Relaxed structures: Rb3OI

One point defect at a time was put into Rb3OI: O vacancy; Rb vacancy; I vacancy. The perfect cell has 30 atoms. Its lattice was held, and the atoms relaxed.

Rb3OI (P63/mmc), relaxed in r2SCAN:
{"group": "P6_3/mmc", "cell": {"a": 7.784, "c": 6.991}, "sites": [["I", "2c", "1/3", "2/3", 0.25], ["O", "2a", 0, 0, 0], ["Rb", "6h", 0.1504, 0.3009, 0.75]]}

Rb3OI (P63/mmc), relaxed in PBEsol:
{"group": "P6_3/mmc", "cell": {"a": 7.706, "c": 6.914}, "sites": [["I", "2c", "1/3", "2/3", 0.25], ["O", "2a", 0, 0, 0], ["Rb", "6h", 0.1507, 0.3014, 0.75]]}

A neutral O vacancy in Rb3OI (P63/mmc), 30-atom cell, spin-polarized, relaxed in r2SCAN:
{"group": "R-3", "cell": {"a": 13.482, "c": 20.973}, "sites": [["I", "18f", 0.0001, 0.6676, 0.2532], ["O", "3a", 0, 0, 0], ["O", "6c", 0, 0, 0.1663], ["O", "6c", 0, 0, 0.3356], ["Rb", "18f", 0.0005, 0.1507, 0.9177], ["Rb", "18f", 0.0008, 0.8493, 0.7536], ["Rb", "18f", 0.0014, 0.1637, 0.5964]]}

A neutral O vacancy in Rb3OI (P63/mmc), 30-atom cell, spin-polarized, relaxed in PBEsol:
{"group": "R-3", "cell": {"a": 13.347, "c": 20.742}, "sites": [["I", "18f", 0.0004, 0.6679, 0.2532], ["O", "3a", 0, 0, 0], ["O", "6c", 0, 0, 0.1665], ["O", "6c", 0, 0, 0.3363], ["Rb", "18f", 0.0008, 0.1511, 0.9177], ["Rb", "18f", 0.001, 0.8491, 0.7534], ["Rb", "18f", 0.0015, 0.1644, 0.5962]]}

A neutral Rb vacancy in Rb3OI (P63/mmc), 30-atom cell, spin-polarized, relaxed in r2SCAN:
{"group": "C2", "cell": {"a": 16.003, "b": 13.482, "c": 10.462, "beta": 102.82}, "sites": [["I", "2a", 0, 0.581, 0], ["I", "2b", 0, 0.7521, 0.5], ["I", "4c", 0.1725, 0.2469, 0.8484], ["I", "4c", 0.1794, 0.0788, 0.3204], ["O", "4c", 0.0824, 0.9181, 0.9109], ["O", "4c", 0.0884, 0.431, 0.4111], ["O", "4c", 0.2486, 0.4175, 0.258], ["Rb", "2a", 0, 0.0681, 0], ["Rb", "4c", 0.0764, 0.8421, 0.1478], ["Rb", "4c", 0.0771, 0.4746, 0.6543], ["Rb", "4c", 0.0896, 0.3373, 0.188], ["Rb", "4c", 0.0907, 0.998, 0.6784], ["Rb", "4c", 0.1637, 0.7659, 0.8233], ["Rb", "4c", 0.1694, 0.5781, 0.3317], ["Rb", "4c", 0.2377, 0.3385, 0.4898], ["Rb", "4c", 0.2427, 0.9897, 0.9819]]}

A neutral Rb vacancy in Rb3OI (P63/mmc), 30-atom cell, spin-polarized, relaxed in PBEsol:
{"group": "C2", "cell": {"a": 15.83, "b": 13.347, "c": 10.353, "beta": 102.77}, "sites": [["I", "2a", 0, 0.5827, 0], ["I", "2b", 0, 0.7568, 0.5], ["I", "4c", 0.1739, 0.246, 0.8513], ["I", "4c", 0.1794, 0.0788, 0.3181], ["O", "4c", 0.0817, 0.9184, 0.912], ["O", "4c", 0.0911, 0.4301, 0.4087], ["O", "4c", 0.2485, 0.9183, 0.7447], ["Rb", "2a", 0, 0.07, 0], ["Rb", "4c", 0.0754, 0.4674, 0.6507], ["Rb", "4c", 0.0772, 0.8415, 0.1495], ["Rb", "4c", 0.0895, 0.0001, 0.6792], ["Rb", "4c", 0.0914, 0.3388, 0.186], ["Rb", "4c", 0.1621, 0.7646, 0.8227], ["Rb", "4c", 0.1699, 0.5782, 0.3317], ["Rb", "4c", 0.2398, 0.3398, 0.4881], ["Rb", "4c", 0.2429, 0.9901, 0.9852]]}

A neutral I vacancy in Rb3OI (P63/mmc), 30-atom cell, spin-polarized, relaxed in r2SCAN:
{"group": "R32", "cell": {"a": 13.482, "c": 20.973}, "sites": [["I", "6c", 0, 0, 0.1661], ["I", "9d", 0, 0.3323, 0], ["O", "18f", 0, 0.666, 0.2498], ["Rb", "9d", 0, 0.8175, 0], ["Rb", "9e", 0, 0.516, 0.5], ["Rb", "18f", 0.0001, 0.8166, 0.6678], ["Rb", "18f", 0.0007, 0.5164, 0.8333]]}

A neutral I vacancy in Rb3OI (P63/mmc), 30-atom cell, spin-polarized, relaxed in PBEsol:
{"group": "R32", "cell": {"a": 13.347, "c": 20.742}, "sites": [["I", "6c", 0, 0, 0.1658], ["I", "9d", 0, 0.3324, 0], ["O", "18f", 0.0003, 0.6676, 0.5831], ["Rb", "9d", 0, 0.8176, 0], ["Rb", "9e", 0, 0.5158, 0.5], ["Rb", "18f", 0.0002, 0.817, 0.332], ["Rb", "18f", 0.002, 0.5167, 0.8331]]}
